Relaxed structures: Rb2Sb2SSe3

In Rb2Sb2SSe3, one Rb atom in 8 (next to 1 S and 5 Se) was replaced by K or Cs. All runs used one cell of 32 atoms, in which the atoms and the lattice relaxed.

K substituting for Rb (next to 1 S and 5 Se) in Rb2Sb2SSe3 (P1), 1 in 8, relaxed in HSE06:
32
Lattice="-7.502 6.9493 -0.0725 9.1392 2.7444 -6.1305 -1.456 -1.379 -12.3602" pbc="T T T"
Rb 0.18 8.28 -18.54
Se 4.775 4.391 -15.636
Sb 4.539 1.848 -15.466
Rb 1.323 4.895 -15.403
Se 2.025 1.435 -15.244
Se -2.152 1.993 -12.659
Se 4.618 1.986 -12.6
Sb 2.094 1.553 -12.361
Rb -2.156 5.516 -12.381
Rb 4.665 5.506 -12.314
Sb 1.395 8.464 -12.336
S -5.559 6.107 -12.195
S 1.258 6.061 -12.158
Se 2.277 1.679 -9.477
Se 1.647 8.515 -9.495
Sb 1.476 5.963 -9.352
Sb -5.394 6.082 -9.381
K -1.046 2.086 -9.174
Rb 5.721 2.022 -9.139
Se -1.023 5.49 -9.11
Se -7.899 5.667 -9.13
Se 1.597 6.121 -6.497
Se -5.234 6.171 -6.51
Sb -0.913 5.644 -6.211
Rb 2.327 2.733 -6.146
Sb 5.93 5.67 -6.135
S -1.056 3.249 -5.984
S 5.764 3.275 -5.906
Se -0.644 5.764 -3.353
Sb -0.836 3.221 -3.154
Rb -4.069 6.253 -3.066
Se -3.341 2.791 -2.898

K substituting for Rb (next to 1 S and 5 Se) in Rb2Sb2SSe3 (P1), 1 in 8, relaxed in PBEsol:
32
Lattice="-7.1754 6.697 -0.0547 8.8981 2.7979 -6.1126 -1.3906 -1.3598 -12.2647" pbc="T T T"
Se 4.736 4.407 -15.532
Sb 4.511 1.849 -15.365
Rb 1.394 4.803 -15.295
Se 1.978 1.416 -15.142
Se -1.949 1.939 -12.551
Se 4.592 2.021 -12.504
Sb 2.045 1.592 -12.285
Rb -1.99 5.365 -12.295
Sb 1.446 8.327 -12.267
Rb 4.612 5.443 -12.238
S -5.289 5.876 -12.091
S 1.304 5.905 -12.08
Se 2.256 1.724 -9.412
Se 1.74 8.373 -9.433
Sb 1.556 5.807 -9.304
Sb -5.088 5.858 -9.307
K -0.961 2.023 -9.1
Rb 5.591 2.037 -9.069
Se -0.964 5.333 -9.046
Se -7.615 5.431 -9.048
Se 1.692 6.019 -6.451
Se -4.921 5.983 -6.441
Sb -0.835 5.538 -6.172
Rb 1.72 9.455 -6.154
Rb 2.311 2.702 -6.112
Sb 5.805 5.656 -6.12
S -0.981 3.125 -5.934
S 5.621 3.246 -5.874
Se -0.523 5.658 -3.328
Sb -0.715 3.101 -3.145
Rb -3.848 6.053 -3.023
Se -3.238 2.662 -2.872

K substituting for Rb (next to 1 S and 5 Se) in Rb2Sb2SSe3 (P1), 1 in 8, relaxed in r2SCAN:
32
Lattice="-7.3612 6.8216 -0.1049 9.049 2.8104 -6.1235 -1.4693 -1.3396 -12.3548" pbc="T T T"
Sb 4.422 4.372 -18.492
Se 4.747 4.454 -15.619
Sb 4.508 1.897 -15.463
Rb 1.333 4.909 -15.428
Se 1.98 1.479 -15.24
Se -2.094 1.99 -12.657
Se 4.589 2.043 -12.583
Sb 2.045 1.63 -12.356
Rb -2.12 5.473 -12.394
Sb 1.407 8.464 -12.358
Rb 4.624 5.519 -12.303
S -5.488 6.043 -12.232
S 1.249 6.048 -12.191
Se 2.25 1.735 -9.46
Se 1.689 8.489 -9.504
Sb 1.513 5.924 -9.384
Sb -5.277 5.996 -9.417
K -1.033 2.084 -9.188
Se -7.797 5.578 -9.159
Rb 5.655 2.064 -9.128
Se -0.999 5.442 -9.132
Se -5.111 6.088 -6.53
Se 1.643 6.089 -6.512
Sb -0.884 5.622 -6.229
Rb 1.677 9.582 -6.199
Rb 2.31 2.733 -6.135
S -1.045 3.214 -6.008
S 5.699 3.305 -5.912
Se -0.58 5.722 -3.36
Sb -0.776 3.166 -3.177
Rb -3.976 6.165 -3.095
Se -3.294 2.733 -2.909

Cs substituting for Rb (next to 1 S and 5 Se) in Rb2Sb2SSe3 (P1), 1 in 8, relaxed in HSE06:
32
Lattice="-7.6539 7.0614 -0.0482 9.2657 2.7019 -6.1209 -1.4787 -1.441 -12.3845" pbc="T T T"
Rb 0.127 8.314 -18.535
Se 4.632 4.323 -15.673
Sb 4.485 1.774 -15.519
Rb 1.224 4.756 -15.339
Se 1.994 1.306 -15.243
Se -2.307 1.985 -12.677
Se 4.669 1.914 -12.645
Sb 1.438 8.46 -12.378
Sb 2.172 1.436 -12.311
Rb 4.681 5.49 -12.335
Rb -2.216 5.557 -12.347
S -5.638 6.097 -12.16
S 1.265 6.07 -12.104
Se 2.483 1.501 -9.482
Se 1.668 8.618 -9.497
Sb -5.395 6.016 -9.373
Sb 1.446 6.078 -9.305
Cs -1.071 2.045 -9.211
Rb 5.889 2.055 -9.186
Se -7.896 5.546 -9.138
Se -1.064 5.684 -9.062
Se -5.314 6.216 -6.508
Se 1.574 6.202 -6.424
Rb 2.343 2.744 -6.152
Sb -0.942 5.78 -6.151
Sb 5.927 5.667 -6.149
S 5.791 3.266 -5.936
S -1.112 3.38 -5.939
Se -0.731 5.852 -3.29
Sb -0.93 3.302 -3.165
Rb -4.166 6.305 -3.031
Se -3.434 2.853 -2.942

Cs substituting for Rb (next to 1 S and 5 Se) in Rb2Sb2SSe3 (P1), 1 in 8, relaxed in PBEsol:
32
Lattice="-7.325 6.8127 -0.0338 9.0236 2.7635 -6.0994 -1.416 -1.417 -12.2804" pbc="T T T"
Rb 7.596 1.343 -18.362
Se 4.601 4.329 -15.562
Sb 4.437 1.767 -15.415
Rb 1.291 4.673 -15.206
Se 1.925 1.298 -15.13
Se -2.136 1.949 -12.559
Se 4.627 1.96 -12.552
Rb 4.637 5.44 -12.265
Sb 1.499 8.337 -12.298
Sb 2.113 1.469 -12.233
Rb -2.043 5.422 -12.25
S -5.374 5.865 -12.058
S 1.316 5.932 -12.016
Se 2.477 1.534 -9.41
Se 1.765 8.503 -9.431
Sb -5.078 5.79 -9.293
Sb 1.549 5.949 -9.24
Cs -0.972 1.987 -9.126
Rb 5.764 2.092 -9.126
Se -7.596 5.31 -9.054
Se -0.979 5.537 -8.997
Se -4.993 6.041 -6.437
Se 1.676 6.11 -6.369
Rb 2.306 2.717 -6.119
Sb -0.861 5.683 -6.119
Sb 5.775 5.651 -6.13
S 5.644 3.233 -5.914
S -1.04 3.269 -5.897
Se -0.614 5.762 -3.262
Sb -0.818 3.2 -3.137
Rb -3.941 6.115 -2.99
Se -3.342 2.739 -2.917

Cs substituting for Rb (next to 1 S and 5 Se) in Rb2Sb2SSe3 (P1), 1 in 8, relaxed in r2SCAN:
32
Lattice="-7.5145 6.94 -0.0629 9.1775 2.7556 -6.12 -1.4796 -1.4207 -12.3837" pbc="T T T"
Rb 0.168 8.267 -18.54
Se 4.601 4.358 -15.675
Sb 4.463 1.796 -15.533
Se 1.96 1.316 -15.251
Rb 1.229 4.727 -15.331
Se -2.264 1.977 -12.675
Se 4.651 1.95 -12.645
Sb 1.464 8.434 -12.394
Sb 2.137 1.478 -12.317
Rb -2.161 5.499 -12.344
Rb 4.659 5.484 -12.346
S -5.551 6.005 -12.184
S 1.275 6.033 -12.118
Se 2.482 1.526 -9.476
Se 1.717 8.587 -9.5
Sb -5.259 5.908 -9.391
Sb 1.499 6.034 -9.312
Cs -1.043 2.019 -9.207
Rb 5.839 2.097 -9.196
Se -7.77 5.423 -9.156
Se -1.024 5.633 -9.07
Se -5.182 6.131 -6.513
Se 1.625 6.174 -6.417
Rb 2.315 2.739 -6.156
Sb 5.865 5.696 -6.162
Sb -0.911 5.768 -6.159
S 5.724 3.282 -5.956
S -1.099 3.357 -5.951
Se -0.68 5.824 -3.284
Sb -0.876 3.261 -3.173
Se -3.393 2.8 -2.958
Rb -4.074 6.215 -3.041
